Relaxed structures: Sn4Ge3Si5

One point defect at a time was put into Sn4Ge3Si5: Ge vacancy (site 2 of 3); Si interstitial. The perfect cell has 24 atoms. Its lattice was held, and the atoms relaxed.

Sn4Ge3Si5 (Pm), relaxed in r2SCAN:
{"group": "Pm", "cell": {"a": 7.22, "b": 4.135, "c": 10.201, "beta": 90.01}, "sites": [["Ge", "1a", 0.5043, 0, 0.2452], ["Ge", "1a", 0.8191, 0, 0.9227], ["Ge", "1b", 0.673, 0.5, 0.6044], ["Si", "1a", 0.1645, 0, 0.5724], ["Si", "1a", 0.8345, 0, 0.1607], ["Si", "1b", 0.3301, 0.5, 0.1807], ["Si", "1b", 0.6798, 0.5, 0.8403], ["Si", "1b", 0.9952, 0.5, 0.2299], ["Sn", "1a", 0.15, 0, 0.8231], ["Sn", "1a", 0.5049, 0, 0.5058], ["Sn", "1b", 0.3495, 0.5, 0.9285], ["Sn", "1b", 0.995, 0.5, 0.4862]]}

Sn4Ge3Si5 (Pm), relaxed in PBEsol:
{"group": "Pm", "cell": {"a": 7.19, "b": 4.127, "c": 10.175, "beta": 90.07}, "sites": [["Ge", "1a", 0.6733, 0, 0.6051], ["Ge", "1b", 0.5045, 0.5, 0.2448], ["Ge", "1b", 0.8187, 0.5, 0.9231], ["Si", "1a", 0.3295, 0, 0.1814], ["Si", "1a", 0.6801, 0, 0.8411], ["Si", "1a", 0.9949, 0, 0.2295], ["Si", "1b", 0.1647, 0.5, 0.5715], ["Si", "1b", 0.8347, 0.5, 0.1611], ["Sn", "1a", 0.3492, 0, 0.9291], ["Sn", "1a", 0.9948, 0, 0.4854], ["Sn", "1b", 0.1497, 0.5, 0.8223], ["Sn", "1b", 0.5059, 0.5, 0.5055]]}

Sn4Ge3Si5 (Pm), relaxed in r2SCAN+SOC:
{"group": "Pm", "cell": {"a": 7.213, "b": 4.137, "c": 10.198, "beta": 90.03}, "sites": [["Ge", "1a", 0.6728, 0, 0.6043], ["Ge", "1b", 0.5043, 0.5, 0.2452], ["Ge", "1b", 0.8191, 0.5, 0.9227], ["Si", "1a", 0.3302, 0, 0.1806], ["Si", "1a", 0.6801, 0, 0.8403], ["Si", "1a", 0.9953, 0, 0.2299], ["Si", "1b", 0.1641, 0.5, 0.5725], ["Si", "1b", 0.8345, 0.5, 0.1607], ["Sn", "1a", 0.3493, 0, 0.9284], ["Sn", "1a", 0.9951, 0, 0.4862], ["Sn", "1b", 0.1504, 0.5, 0.8233], ["Sn", "1b", 0.5048, 0.5, 0.5058]]}

A neutral Ge vacancy (site 2 of 3) in Sn4Ge3Si5 (Pm), 24-atom cell, relaxed in r2SCAN:
23
Lattice="0 -8.2707 0 7.22 -4.1353 0.0009 0.0012 4.1353 10.201" pbc="T T T"
Si 1.217 -6.203 1.78
Si 1.233 -2.068 1.775
Si 4.945 -8.365 2
Si 4.945 -4.041 2
Si 0.091 -4.166 2.512
Si 0.091 0.03 2.512
Ge 3.622 -2.068 2.701
Sn 3.732 -6.203 2.956
Sn 0.032 -4.077 5.151
Sn 0.032 -0.058 5.151
Sn 3.494 -2.068 5.382
Si 5.579 -6.203 5.688
Si 6.007 -2.068 5.932
Ge 2.515 -4.473 6.167
Ge 2.515 0.338 6.167
Sn 6.057 -6.203 8.286
Sn 6.13 -2.068 8.499
Si 2.279 -4.161 8.6
Si 2.279 0.026 8.6
Ge 1.269 -2.068 9.46
Ge 1.307 2.068 9.547
Sn 4.635 -4.151 9.626
Sn 4.635 0.015 9.626

A neutral Ge vacancy (site 2 of 3) in Sn4Ge3Si5 (Pm), 24-atom cell, relaxed in PBEsol:
23
Lattice="0 -8.2542 0 7.1901 -4.1271 0.0044 0.0062 4.1271 10.1747" pbc="T T T"
Si 1.214 -6.191 1.782
Si 1.232 -2.064 1.782
Si 4.921 -8.336 2.015
Si 4.921 -4.046 2.015
Si 0.094 -4.152 2.517
Si 0.094 0.024 2.517
Ge 3.611 -2.064 2.705
Sn 3.693 -6.191 2.988
Sn 0.023 -4.029 5.16
Sn 0.023 -0.099 5.16
Sn 3.462 -2.064 5.386
Si 5.386 -6.191 5.662
Si 5.989 -2.064 5.903
Ge 2.558 -4.554 6.115
Ge 2.558 0.427 6.115
Sn 6.054 -6.191 8.236
Si 2.285 -4.159 8.55
Sn 6.116 -2.064 8.472
Si 2.285 0.032 8.55
Ge 1.292 -2.064 9.431
Ge 1.333 2.064 9.529
Sn 4.636 -4.155 9.613
Sn 4.636 0.028 9.613

A neutral Ge vacancy (site 2 of 3) in Sn4Ge3Si5 (Pm), 24-atom cell, relaxed in r2SCAN+SOC:
23
Lattice="0 -8.2747 0 7.2129 -4.1374 0.0022 0.0031 4.1374 10.1978" pbc="T T T"
Si 1.217 -6.206 1.781
Si 1.231 -2.069 1.774
Si 4.939 -8.368 2
Si 4.939 -4.044 2
Si 0.091 -4.168 2.511
Si 0.091 0.03 2.511
Ge 3.619 -2.069 2.7
Sn 3.729 -6.206 2.958
Sn 0.032 -4.079 5.149
Sn 0.032 -0.058 5.149
Sn 3.492 -2.069 5.38
Si 5.574 -6.206 5.688
Si 6.004 -2.069 5.932
Ge 2.514 -4.473 6.165
Ge 2.514 0.335 6.165
Sn 6.05 -6.206 8.288
Sn 6.125 -2.069 8.498
Si 2.278 -4.163 8.597
Si 2.278 0.025 8.597
Ge 1.269 -2.069 9.458
Ge 1.309 2.069 9.544
Sn 4.634 -4.151 9.624
Sn 4.634 0.014 9.624

A neutral Si interstitial in Sn4Ge3Si5 (Pm), 24-atom cell, relaxed in r2SCAN:
25
Lattice="0 -8.2707 0 7.22 -4.1353 0.0009 0.0012 4.1353 10.201" pbc="T T T"
Si 4.064 -2.056 1.115
Si 4.873 -8.219 1.626
Si 1.096 -6.211 1.662
Si 0.96 -2.132 1.767
Si 4.819 -4.286 1.861
Si 7.123 -8.307 2.336
Si 7.186 -4.131 2.427
Ge 3.471 -6.313 2.517
Ge 2.85 -3.103 3.022
Sn 7.2 -8.219 4.934
Sn 7.158 -4.072 5.031
Sn 3.506 -6.166 5.191
Sn 3.502 -2.046 5.333
Si 5.97 -6.177 5.864
Si 5.973 -1.967 5.876
Ge 2.273 0.062 6.226
Ge 2.267 -4.134 6.284
Sn 6.782 -1.841 8.32
Sn 6.015 -6.035 8.429
Si 2.317 -0.021 8.638
Si 2.371 -4.021 8.662
Sn 4.85 -3.613 9.284
Sn 4.771 -0.121 9.433
Ge 1.205 -2.038 9.451
Ge 2.07 2.121 9.837

A neutral Si interstitial in Sn4Ge3Si5 (Pm), 24-atom cell, relaxed in PBEsol:
25
Lattice="0 -8.2542 0 7.1901 -4.1271 0.0044 0.0062 4.1271 10.1747" pbc="T T T"
Si 4.173 -2.061 1.095
Si 4.813 -8.164 1.709
Si 1.091 -6.145 1.687
Si 0.985 -2.091 1.738
Si 4.878 -4.249 1.766
Si 7.092 -8.238 2.337
Si 0.012 0.026 2.391
Ge 3.445 -6.194 2.541
Ge 2.773 -3.221 3.016
Sn 7.164 -8.18 4.941
Sn 7.05 -4.058 4.99
Sn 3.469 -6.111 5.208
Sn 3.409 -1.987 5.271
Si 5.877 -1.946 5.823
Si 5.919 -6.16 5.913
Ge 2.184 0.113 6.208
Ge 2.245 -4.083 6.305
Sn 6.939 -1.986 8.174
Sn 5.92 -6.071 8.497
Si 2.317 -0.047 8.614
Si 2.349 -4.014 8.681
Sn 4.83 -3.553 9.319
Sn 4.81 -0.364 9.303
Ge 1.172 -2.032 9.455
Ge 2.202 2.085 9.845

A neutral Si interstitial in Sn4Ge3Si5 (Pm), 24-atom cell, relaxed in r2SCAN+SOC:
25
Lattice="0 -8.2747 0 7.2129 -4.1374 0.0022 0.0031 4.1374 10.1978" pbc="T T T"
Si 4.05 -2.055 1.115
Si 4.867 -8.225 1.626
Si 1.096 -6.214 1.662
Si 0.959 -2.132 1.768
Si 4.813 -4.287 1.861
Si 7.116 -8.311 2.338
Si 7.179 -4.132 2.429
Ge 3.47 -6.317 2.517
Ge 2.846 -3.109 3.025
Sn 7.194 -8.222 4.935
Sn 7.152 -4.073 5.031
Sn 3.504 -6.17 5.19
Sn 3.5 -2.048 5.332
Si 5.967 -6.179 5.864
Si 5.969 -1.967 5.875
Ge 2.273 0.061 6.224
Ge 2.267 -4.136 6.282
Sn 6.769 -1.844 8.32
Sn 6.016 -6.036 8.427
Si 2.321 -0.021 8.635
Si 2.372 -4.024 8.66
Sn 4.849 -3.621 9.281
Ge 1.211 -2.038 9.448
Sn 4.775 -0.113 9.431
Ge 2.06 2.122 9.829
